Relaxed structures: Fe4RhNi3

One point defect at a time was put into Fe4RhNi3: Ni vacancy (site 2 of 3); Rh-on-Ni antisite (site 3 of 3). The perfect cell has 32 atoms. Its lattice was held, and the atoms relaxed.

A neutral Ni vacancy (site 2 of 3) in Fe4RhNi3 (Pmma), 32-atom cell, spin-polarized, relaxed in r2SCAN:
{"group": "Amm2", "cell": {"a": 8.386, "b": 10.356, "c": 8.701}, "sites": [["Fe", "4d", 0, 0.1161, 0.8106], ["Fe", "4d", 0, 0.1268, 0.3116], ["Fe", "4e", 0.5, 0.1152, 0.2116], ["Fe", "4e", 0.5, 0.1248, 0.6931], ["Fe", "8f", 0.2498, 0.1209, 0.998], ["Fe", "8f", 0.254, 0.1198, 0.4941], ["Ni", "2a", 0, 0, 0.067], ["Ni", "2a", 0, 0, 0.5624], ["Ni", "2b", 0.5, 0, 0.9382], ["Ni", "4c", 0.2421, 0, 0.2459], ["Ni", "4c", 0.2548, 0, 0.7423], ["Ni", "4d", 0, 0.249, 0.5604], ["Ni", "4e", 0.5, 0.2471, 0.9529], ["Rh", "8f", 0.2519, 0.2495, 0.7475]]}

A neutral Ni vacancy (site 2 of 3) in Fe4RhNi3 (Pmma), 32-atom cell, spin-polarized, relaxed in PBEsol:
{"group": "Amm2", "cell": {"a": 8.219, "b": 10.069, "c": 8.704}, "sites": [["Fe", "4d", 0, 0.1221, 0.8318], ["Fe", "4d", 0, 0.1227, 0.332], ["Fe", "4e", 0.5, 0.1195, 0.1771], ["Fe", "4e", 0.5, 0.124, 0.6664], ["Fe", "8f", 0.2502, 0.1214, 0], ["Fe", "8f", 0.2526, 0.1215, 0.4972], ["Ni", "2a", 0, 0, 0.0807], ["Ni", "2a", 0, 0, 0.5812], ["Ni", "2b", 0.5, 0, 0.9195], ["Ni", "4c", 0.2475, 0, 0.2488], ["Ni", "4c", 0.2516, 0, 0.7468], ["Ni", "4d", 0, 0.2494, 0.575], ["Ni", "4e", 0.5, 0.2485, 0.9284], ["Rh", "8f", 0.2506, 0.2499, 0.7499]]}

A neutral Rh-on-Ni antisite (site 3 of 3) in Fe4RhNi3 (Pmma), 32-atom cell, spin-polarized, relaxed in r2SCAN (doubtful: the cells may differ in a second way, such as a distortion that only some of them made, so their differences needn't come from the stated change):
{"group": "Amm2", "cell": {"a": 8.386, "b": 10.356, "c": 8.701}, "sites": [["Fe", "4d", 0, 0.1172, 0.5645], ["Fe", "4d", 0, 0.1383, 0.0529], ["Fe", "4e", 0.5, 0.1174, 0.9354], ["Fe", "4e", 0.5, 0.1395, 0.4506], ["Fe", "8f", 0.2475, 0.1414, 0.2498], ["Fe", "8f", 0.2497, 0.1186, 0.7492], ["Ni", "2a", 0, 0, 0.2893], ["Ni", "2a", 0, 0, 0.8184], ["Ni", "2b", 0.5, 0, 0.6803], ["Ni", "4d", 0, 0.2496, 0.3149], ["Ni", "4e", 0.5, 0.2472, 0.6871], ["Ni", "8f", 0.2498, 0.2498, 0.9995], ["Rh", "2b", 0.5, 0, 0.2131], ["Rh", "4c", 0.2414, 0, 0.014], ["Rh", "4c", 0.2553, 0, 0.483]]}

A neutral Rh-on-Ni antisite (site 3 of 3) in Fe4RhNi3 (Pmma), 32-atom cell, spin-polarized, relaxed in PBEsol:
{"group": "Amm2", "cell": {"a": 8.219, "b": 10.069, "c": 8.704}, "sites": [["Fe", "4d", 0, 0.127, 0.0827], ["Fe", "4d", 0, 0.1275, 0.5819], ["Fe", "4e", 0.5, 0.1277, 0.9154], ["Fe", "4e", 0.5, 0.1302, 0.4219], ["Fe", "8f", 0.2458, 0.1305, 0.2504], ["Fe", "8f", 0.2498, 0.1271, 0.7493], ["Ni", "2a", 0, 0, 0.326], ["Ni", "2a", 0, 0, 0.8238], ["Ni", "2b", 0.5, 0, 0.6741], ["Ni", "4d", 0, 0.249, 0.833], ["Ni", "4e", 0.5, 0.2467, 0.6681], ["Ni", "8f", 0.2497, 0.2497, 0.0002], ["Rh", "2b", 0.5, 0, 0.1771], ["Rh", "4c", 0.2465, 0, 0.9984], ["Rh", "4c", 0.2505, 0, 0.4985]]}
